Relaxed structures from a DFT study of H on P's site in GaP (F-43m); H relaxed off the site

They can include metastable forms, forms that only their symmetry keeps from distorting, and reference structures, such as a clean host or a free molecule. Many lattices were held, and may come from another functional.

A supercell with the defect (32 Ga, 1 H and 31 P atoms, charge +2), relaxed in r2SCAN:
64
Lattice="0 10.9335 0 -10.9335 0 0 0 0 10.9335" pbc="T T T"
Ga -5.437 0.012 0.013
Ga -2.744 2.759 0.02
Ga -0.027 5.476 0.02
Ga -8.213 8.169 0.013
P -6.823 9.558 1.339
P -4.085 1.368 1.367
P -6.815 4.124 1.405
P -1.346 4.08 1.376
P -9.567 6.819 1.367
P -4.089 6.824 1.376
P -1.389 9.549 1.405
H -9.935 1.737 1.738
Ga -10.882 2.68 2.681
Ga -5.429 2.726 2.727
Ga -2.717 5.449 2.742
Ga -10.928 8.161 2.727
Ga -2.744 0.019 2.76
Ga -8.221 5.476 2.76
Ga -5.448 8.18 2.752
Ga -7.965 10.697 2.993
P -6.815 1.407 4.122
P -1.346 1.377 4.079
P -9.577 4.08 4.079
P -4.099 4.104 4.102
P -6.833 6.833 4.104
P -1.369 6.833 4.102
P -9.606 9.549 4.122
P -4.099 9.568 4.104
Ga -2.717 2.742 5.449
Ga -0.01 5.449 5.449
Ga -0.027 0.019 5.477
Ga -8.221 2.759 5.477
Ga -5.462 5.47 5.47
Ga -8.189 8.181 5.489
Ga -2.737 8.194 5.47
Ga -5.449 10.921 5.489
P -9.567 1.368 6.817
P -4.089 1.378 6.822
P -6.833 4.105 6.831
P -1.369 4.104 6.832
P -9.577 6.824 6.822
P -4.101 6.835 6.834
P -6.834 9.569 6.839
P -1.371 9.568 6.831
Ga -8.213 0.012 8.169
Ga -10.928 2.726 8.162
Ga -5.448 2.751 8.181
Ga -8.189 5.488 8.182
Ga -2.738 5.469 8.195
Ga -5.465 8.197 8.198
Ga -0.019 8.18 8.181
Ga -2.756 10.921 8.182
P -1.389 1.407 9.548
P -9.606 4.124 9.548
P -6.823 1.341 9.556
P -4.099 4.105 9.566
P -6.835 6.841 9.567
P -1.371 6.833 9.566
P -9.54 9.558 9.556
P -4.106 9.569 9.567
Ga -7.965 2.992 10.698
Ga -0.26 10.697 10.698
Ga -5.449 5.488 10.922
Ga -2.756 8.181 10.922

A supercell with the defect (108 Ga, 1 H and 107 P atoms, charge +2), relaxed in r2SCAN:
216
Lattice="0 16.4002 0 -16.4002 0 0 0 0 16.4002" pbc="T T T"
Ga -10.891 0.011 0.011
Ga -5.473 0 0
Ga -2.758 2.756 0.025
Ga -5.466 5.473 0.001
Ga -0.023 5.492 0.025
Ga -13.667 8.207 0
Ga -2.74 8.2 0.001
Ga -10.933 10.929 0.001
Ga -13.678 13.624 0.011
Ga -8.195 13.666 0.001
P -12.291 15.024 1.339
P -9.539 1.368 1.368
P -4.11 1.368 1.368
P -12.281 4.126 1.405
P -6.83 4.105 1.368
P -1.348 4.082 1.375
P -15.035 6.843 1.368
P -9.558 6.841 1.374
P -4.092 6.826 1.369
P -12.297 9.564 1.367
P -6.831 9.564 1.369
P -1.371 9.563 1.368
P -15.035 12.272 1.368
P -9.562 12.296 1.363
P -4.108 12.292 1.374
P -6.831 15.031 1.367
P -1.393 15.015 1.405
H -15.408 1.741 1.741
Ga -16.354 2.687 2.687
Ga -10.89 2.726 2.726
Ga -5.47 2.739 2.739
Ga -8.193 5.469 2.736
Ga -2.726 5.46 2.74
Ga -10.932 8.203 2.738
Ga -5.462 8.195 2.735
Ga -0.006 8.204 2.739
Ga -13.661 10.915 2.743
Ga -8.195 10.928 2.74
Ga -2.736 10.926 2.736
Ga -16.392 13.623 2.726
Ga -5.469 13.666 2.738
Ga -8.182 16.394 2.743
Ga -2.758 0.025 2.756
Ga -13.692 5.492 2.756
Ga -10.908 13.641 2.753
Ga -13.428 16.162 2.996
P -12.281 1.405 4.126
P -6.83 1.368 4.105
P -1.348 1.375 4.082
P -15.042 4.082 4.082
P -9.565 4.104 4.104
P -4.098 4.1 4.1
P -12.299 6.836 4.104
P -6.831 6.834 4.102
P -1.367 6.832 4.1
P -15.035 9.563 4.105
P -9.566 9.566 4.102
P -4.1 9.565 4.102
P -12.301 12.295 4.103
P -6.832 12.299 4.102
P -1.371 12.298 4.104
P -15.072 15.015 4.126
P -9.561 15.034 4.103
P -4.103 15.032 4.104
Ga -5.466 0.001 5.473
Ga -0.023 0.025 5.492
Ga -8.193 2.736 5.469
Ga -2.726 2.74 5.46
Ga -13.692 2.756 5.492
Ga -10.934 5.471 5.471
Ga -5.465 5.469 5.469
Ga -0.006 5.46 5.46
Ga -13.668 8.2 5.473
Ga -8.197 8.2 5.469
Ga -2.735 8.198 5.469
Ga -10.927 10.927 5.475
Ga -5.466 10.931 5.469
Ga -0.003 10.926 5.469
Ga -13.653 13.639 5.498
Ga -8.194 13.66 5.475
Ga -2.738 13.667 5.471
Ga -10.905 16.386 5.498
P -15.035 1.368 6.843
P -9.558 1.374 6.841
P -4.092 1.369 6.826
P -12.299 4.104 6.836
P -6.831 4.102 6.834
P -1.367 4.1 6.832
P -15.036 6.826 6.826
P -9.566 6.834 6.834
P -4.1 6.834 6.834
P -12.3 9.566 6.836
P -6.833 9.567 6.834
P -1.369 9.565 6.834
P -15.041 12.292 6.841
P -9.566 12.299 6.836
P -4.1 12.299 6.834
P -12.3 15.033 6.841
P -6.832 15.033 6.836
P -1.37 15.032 6.836
Ga -13.667 0 8.207
Ga -2.74 0.001 8.2
Ga -10.932 2.738 8.203
Ga -5.462 2.735 8.195
Ga -0.006 2.739 8.204
Ga -13.668 5.473 8.2
Ga -8.197 5.469 8.2
Ga -2.735 5.469 8.198
Ga -10.93 8.201 8.201
Ga -5.467 8.2 8.2
Ga -0.001 8.195 8.195
Ga -13.663 10.928 8.205
Ga -8.198 10.931 8.202
Ga -2.736 10.931 8.2
Ga -10.928 13.661 8.207
Ga -5.468 13.663 8.201
Ga -0.004 13.666 8.203
Ga -8.195 16.397 8.205
P -12.297 1.367 9.564
P -6.831 1.369 9.564
P -1.371 1.368 9.563
P -15.035 4.105 9.563
P -9.566 4.102 9.566
P -4.1 4.102 9.565
P -12.3 6.836 9.566
P -6.833 6.835 9.567
P -1.369 6.834 9.565
P -15.036 9.564 9.564
P -9.567 9.568 9.568
P -4.101 9.567 9.567
P -12.3 12.3 9.569
P -6.834 12.3 9.568
P -1.369 12.299 9.566
P -15.034 15.031 9.564
P -9.566 15.034 9.569
P -4.102 15.033 9.566
Ga -10.933 0.001 10.929
Ga -13.661 2.743 10.915
Ga -8.195 2.74 10.928
Ga -2.736 2.736 10.926
Ga -10.927 5.475 10.927
Ga -5.466 5.469 10.931
Ga -0.003 5.469 10.926
Ga -13.663 8.205 10.928
Ga -8.198 8.202 10.931
Ga -2.736 8.2 10.931
Ga -10.931 10.933 10.933
Ga -5.469 10.931 10.931
Ga -0.006 10.928 10.928
Ga -13.668 13.666 10.929
Ga -8.2 13.664 10.933
Ga -2.742 13.66 10.927
Ga -5.472 16.397 10.928
Ga -0.01 16.394 10.915
P -15.035 1.368 12.272
P -9.562 1.363 12.296
P -4.108 1.374 12.292
P -12.301 4.103 12.295
P -6.832 4.102 12.299
P -1.371 4.104 12.298
P -15.041 6.841 12.292
P -9.566 6.836 12.299
P -4.1 6.834 12.299
P -12.3 9.569 12.3
P -6.834 9.568 12.3
P -1.369 9.566 12.299
P -15.029 12.296 12.296
P -9.568 12.302 12.302
P -4.103 12.299 12.299
P -12.3 15.033 12.3
P -6.836 15.034 12.3
P -1.37 15.034 12.295
Ga -13.678 0.011 13.624
Ga -16.392 2.726 13.623
Ga -10.908 2.753 13.641
Ga -13.653 5.498 13.639
Ga -0.02 13.641 13.641
Ga -2.765 16.386 13.639
Ga -8.195 0.001 13.666
Ga -5.469 2.738 13.666
Ga -8.194 5.475 13.66
Ga -2.738 5.471 13.667
Ga -10.928 8.207 13.661
Ga -5.468 8.201 13.663
Ga -0.004 8.203 13.666
Ga -13.668 10.929 13.666
Ga -8.2 10.933 13.664
Ga -2.742 10.927 13.66
Ga -10.933 13.666 13.666
Ga -5.473 13.661 13.661
P -12.291 1.339 15.024
P -6.831 1.367 15.031
P -1.393 1.405 15.015
P -15.072 4.126 15.015
P -9.561 4.103 15.034
P -4.103 4.104 15.032
P -12.3 6.841 15.033
P -6.832 6.836 15.033
P -1.37 6.836 15.032
P -15.034 9.564 15.031
P -9.566 9.569 15.034
P -4.102 9.566 15.033
P -12.3 12.3 15.033
P -6.836 12.3 15.034
P -1.37 12.295 15.034
P -15.006 15.024 15.024
P -9.566 15.033 15.033
P -4.107 15.033 15.033
Ga -13.428 2.996 16.162
Ga -0.263 16.162 16.162
Ga -8.182 2.743 16.394
Ga -10.905 5.498 16.386
Ga -8.195 8.205 16.397
Ga -5.472 10.928 16.397
Ga -0.01 10.915 16.394
Ga -2.765 13.639 16.386

A supercell with the defect (32 Ga, 1 H and 31 P atoms, charge +2), relaxed in HSE06 with r2SCAN's correction to the forces for the k-mesh:
64
Lattice="0 10.9251 0 -10.9251 0 0 0 0 10.9251" pbc="T T T"
Ga -5.432 0.012 0.013
Ga -2.742 2.759 0.02
Ga -0.028 5.472 0.02
Ga -8.207 8.162 0.013
P -6.816 9.548 1.338
P -4.082 1.367 1.366
P -6.807 4.123 1.405
P -1.346 4.078 1.376
P -9.56 6.813 1.366
P -4.086 6.818 1.376
P -1.392 9.539 1.406
H -9.926 1.738 1.735
Ga -10.874 2.679 2.679
Ga -5.424 2.725 2.725
Ga -2.715 5.445 2.739
Ga -10.919 8.154 2.725
Ga -5.442 8.173 2.749
Ga -2.742 0.02 2.759
Ga -8.214 5.472 2.759
Ga -7.948 10.678 3.002
P -6.807 1.407 4.122
P -1.345 1.377 4.076
P -9.57 4.078 4.076
P -4.096 4.101 4.099
P -6.828 6.828 4.101
P -1.369 6.828 4.099
P -9.6 9.539 4.122
P -4.096 9.56 4.101
Ga -2.715 2.74 5.445
Ga -0.009 5.445 5.445
Ga -0.028 0.02 5.473
Ga -8.215 2.759 5.473
Ga -5.458 5.466 5.466
Ga -8.184 8.174 5.486
Ga -2.735 8.188 5.466
Ga -5.444 10.914 5.486
P -9.56 1.367 6.812
P -4.086 1.378 6.816
P -6.828 4.102 6.827
P -1.369 4.101 6.826
P -9.57 6.818 6.816
P -4.098 6.83 6.829
P -6.83 9.561 6.834
P -1.37 9.56 6.827
Ga -8.207 0.012 8.163
Ga -10.92 2.725 8.155
Ga -5.443 2.748 8.174
Ga -8.184 5.485 8.175
Ga -2.736 5.465 8.189
Ga -5.461 8.191 8.192
Ga -0.018 8.173 8.173
Ga -2.755 10.914 8.175
P -6.816 1.34 9.547
P -1.392 1.407 9.538
P -9.6 4.123 9.538
P -9.532 9.548 9.546
P -4.097 4.102 9.559
P -6.83 6.835 9.56
P -1.37 6.828 9.559
P -4.103 9.561 9.56
Ga -7.952 2.999 10.682
Ga -0.271 10.679 10.679
Ga -5.444 5.485 10.915
Ga -2.755 8.174 10.914

A supercell with the defect (32 Ga, 1 H and 31 P atoms, charge +2), relaxed in PBEsol with r2SCAN's correction to the forces for the k-mesh:
64
Lattice="0 10.9486 0 -10.9486 0 0 0 0 10.9486" pbc="T T T"
Ga -5.444 0.012 0.013
Ga -2.748 2.766 0.02
Ga -0.03 5.484 0.02
Ga -8.225 8.179 0.013
P -6.832 9.57 1.339
P -4.088 1.37 1.368
P -6.822 4.132 1.413
P -1.344 4.082 1.381
P -9.58 6.826 1.368
P -4.094 6.832 1.38
P -1.394 9.561 1.413
H -9.926 1.716 1.714
Ga -10.886 2.673 2.674
Ga -5.435 2.73 2.731
Ga -2.719 5.454 2.748
Ga -10.943 8.17 2.731
Ga -2.748 0.019 2.767
Ga -8.231 5.484 2.767
Ga -5.458 8.194 2.755
Ga -7.987 10.722 2.99
P -6.822 1.414 4.131
P -1.344 1.382 4.081
P -9.592 4.082 4.081
P -4.105 4.11 4.109
P -6.842 6.844 4.111
P -1.372 6.843 4.109
P -9.624 9.561 4.131
P -4.106 9.581 4.111
Ga -0.03 0.019 5.486
Ga -2.719 2.746 5.456
Ga -8.231 2.766 5.486
Ga -5.471 5.478 5.479
Ga -0.011 5.454 5.456
Ga -8.201 8.195 5.496
Ga -2.742 8.207 5.479
Ga -5.459 10.937 5.496
P -9.58 1.37 6.825
P -4.094 1.381 6.831
P -6.842 4.112 6.843
P -1.372 4.11 6.842
P -9.591 6.832 6.831
P -4.106 6.845 6.844
P -6.843 9.582 6.849
P -1.374 9.581 6.843
Ga -8.225 0.012 8.181
Ga -10.943 2.73 8.172
Ga -5.458 2.754 8.195
Ga -8.201 5.495 8.197
Ga -2.742 5.478 8.208
Ga -5.473 8.208 8.21
Ga -0.018 8.194 8.195
Ga -2.759 10.937 8.197
P -6.832 1.34 9.569
P -1.394 1.414 9.559
P -9.624 4.132 9.559
P -4.106 4.112 9.579
P -1.374 6.844 9.579
P -6.843 6.851 9.581
P -9.55 9.57 9.569
P -4.112 9.582 9.581
Ga -7.987 2.989 10.724
Ga -0.253 10.722 10.724
Ga -5.459 5.495 10.938
Ga -2.759 8.195 10.938
